Relaxed structures: ZrTiCoPd

The outermost plane of Co on both faces of a (110) film of ZrTiCoPd was replaced by Fe, Ni or Ir. The film has 16 atoms in its cell. They relaxed, at the in-plane lattice that an earlier step gave it.

A (110) film of ZrTiCoPd, about 8 Å thick (on the ordered crystal's own axes), relaxed in PBEsol:
16
Lattice="6.9744 0 0 0 4.171 0 0 0 19.2562" pbc="T T F"
Ti 3.826 2.086 6.425
Zr 6.883 2.086 6.461
Pd 2.065 0 6.634
Co 5.17 0 6.733
Pd 2.124 2.086 8.549
Co 5.057 2.086 8.521
Zr 0.011 0 8.617
Ti 3.77 0 8.568
Zr 0.011 2.086 10.639
Pd 2.124 0 10.707
Co 5.057 0 10.735
Ti 3.77 2.086 10.688
Co 5.17 2.086 12.523
Pd 2.065 2.086 12.622
Ti 3.826 0 12.831
Zr 6.883 0 12.795

A (110) film of ZrTiCoPd, about 8 Å thick (on the ordered crystal's own axes), relaxed in r2SCAN:
16
Lattice="6.9744 0 0 0 4.171 0 0 0 19.2562" pbc="T T F"
Ti 3.828 2.086 6.377
Zr 6.885 2.086 6.372
Pd 2.073 0 6.579
Co 5.179 0 6.713
Pd 2.124 2.086 8.528
Co 5.054 2.086 8.524
Zr 0.009 0 8.589
Ti 3.754 0 8.553
Pd 2.124 0 10.728
Co 5.054 0 10.733
Zr 0.009 2.086 10.667
Ti 3.754 2.086 10.703
Co 5.179 2.086 12.543
Pd 2.073 2.086 12.678
Ti 3.828 0 12.879
Zr 6.885 0 12.884

A (110) film of ZrTiCoPd, about 8 Å thick (on the ordered crystal's own axes), with Fe for the outermost Co, relaxed in PBEsol:
16
Lattice="6.9744 0 0 0 4.171 0 0 0 19.4071" pbc="T T F"
Ti 3.841 2.086 6.511
Zr 6.821 2.086 6.51
Pd 2.051 0 6.705
Fe 5.186 0 6.797
Ti 3.785 0 8.629
Pd 2.118 2.086 8.632
Co 5.098 2.086 8.633
Zr 0.005 0 8.687
Zr 0.005 2.086 10.72
Pd 2.118 0 10.775
Co 5.098 0 10.774
Ti 3.785 2.086 10.778
Fe 5.186 2.086 12.61
Pd 2.051 2.086 12.702
Ti 3.841 0 12.896
Zr 6.821 0 12.897

A (110) film of ZrTiCoPd, about 8 Å thick (on the ordered crystal's own axes), with Fe for the outermost Co, relaxed in r2SCAN:
16
Lattice="6.9744 0 0 0 4.171 0 0 0 19.4071" pbc="T T F"
Zr 6.832 2.086 6.406
Ti 3.851 2.086 6.461
Pd 2.058 0 6.645
Fe 5.206 0 6.778
Ti 3.766 0 8.616
Pd 2.11 2.086 8.607
Co 5.091 2.086 8.637
Zr 6.967 0 8.651
Pd 2.11 0 10.8
Co 5.091 0 10.77
Ti 3.766 2.086 10.791
Zr 6.967 2.086 10.756
Fe 5.206 2.086 12.629
Pd 2.058 2.086 12.762
Ti 3.851 0 12.946
Zr 6.832 0 13.001

A (110) film of ZrTiCoPd, about 8 Å thick (on the ordered crystal's own axes), with Ni for the outermost Co, relaxed in PBEsol:
16
Lattice="6.9744 0 0 0 4.171 0 0 0 19.4071" pbc="T T F"
Ti 3.763 2.086 6.473
Zr 6.969 2.086 6.536
Pd 2.083 0 6.726
Ni 5.166 0 6.753
Co 5.014 2.086 8.488
Pd 2.127 2.086 8.634
Zr 0.009 0 8.692
Ti 3.775 0 8.668
Zr 0.009 2.086 10.715
Ti 3.775 2.086 10.739
Pd 2.127 0 10.774
Co 5.014 0 10.919
Pd 2.083 2.086 12.681
Ni 5.166 2.086 12.654
Ti 3.763 0 12.934
Zr 6.969 0 12.871

A (110) film of ZrTiCoPd, about 8 Å thick (on the ordered crystal's own axes), with Ni for the outermost Co, relaxed in r2SCAN:
16
Lattice="6.9744 0 0 0 4.171 0 0 0 19.4071" pbc="T T F"
Ti 3.776 2.086 6.432
Zr 0.006 2.086 6.455
Pd 2.088 0 6.672
Ni 5.167 0 6.739
Co 5.005 2.086 8.502
Pd 2.125 2.086 8.611
Zr 0.008 0 8.665
Ti 3.756 0 8.654
Zr 0.008 2.086 10.742
Pd 2.125 0 10.796
Ti 3.756 2.086 10.753
Co 5.005 0 10.905
Pd 2.088 2.086 12.735
Ni 5.167 2.086 12.668
Zr 0.006 0 12.952
Ti 3.776 0 12.975

A (110) film of ZrTiCoPd, about 8 Å thick (on the ordered crystal's own axes), with Ir for the outermost Co, relaxed in PBEsol:
16
Lattice="6.9744 0 0 0 4.171 0 0 0 19.4071" pbc="T T F"
Ti 3.769 2.086 6.425
Zr 6.931 2.086 6.432
Pd 2.05 0 6.689
Ir 5.213 0 6.658
Pd 2.118 2.086 8.622
Co 5.041 2.086 8.618
Zr 0.034 0 8.69
Ti 3.749 0 8.667
Zr 0.034 2.086 10.717
Ti 3.749 2.086 10.74
Pd 2.118 0 10.785
Co 5.041 0 10.789
Pd 2.05 2.086 12.718
Ir 5.213 2.086 12.749
Ti 3.769 0 12.982
Zr 6.931 0 12.975

A (110) film of ZrTiCoPd, about 8 Å thick (on the ordered crystal's own axes), with Ir for the outermost Co, relaxed in r2SCAN:
16
Lattice="6.9744 0 0 0 4.171 0 0 0 19.4071" pbc="T T F"
Zr 6.941 2.086 6.33
Ti 3.768 2.086 6.373
Pd 2.053 0 6.629
Ir 5.222 0 6.637
Pd 2.116 2.086 8.595
Co 5.037 2.086 8.627
Zr 0.035 0 8.662
Ti 3.734 0 8.651
Zr 0.035 2.086 10.745
Pd 2.116 0 10.812
Co 5.037 0 10.78
Ti 3.734 2.086 10.756
Pd 2.053 2.086 12.778
Ir 5.222 2.086 12.77
Ti 3.768 0 13.034
Zr 6.941 0 13.077
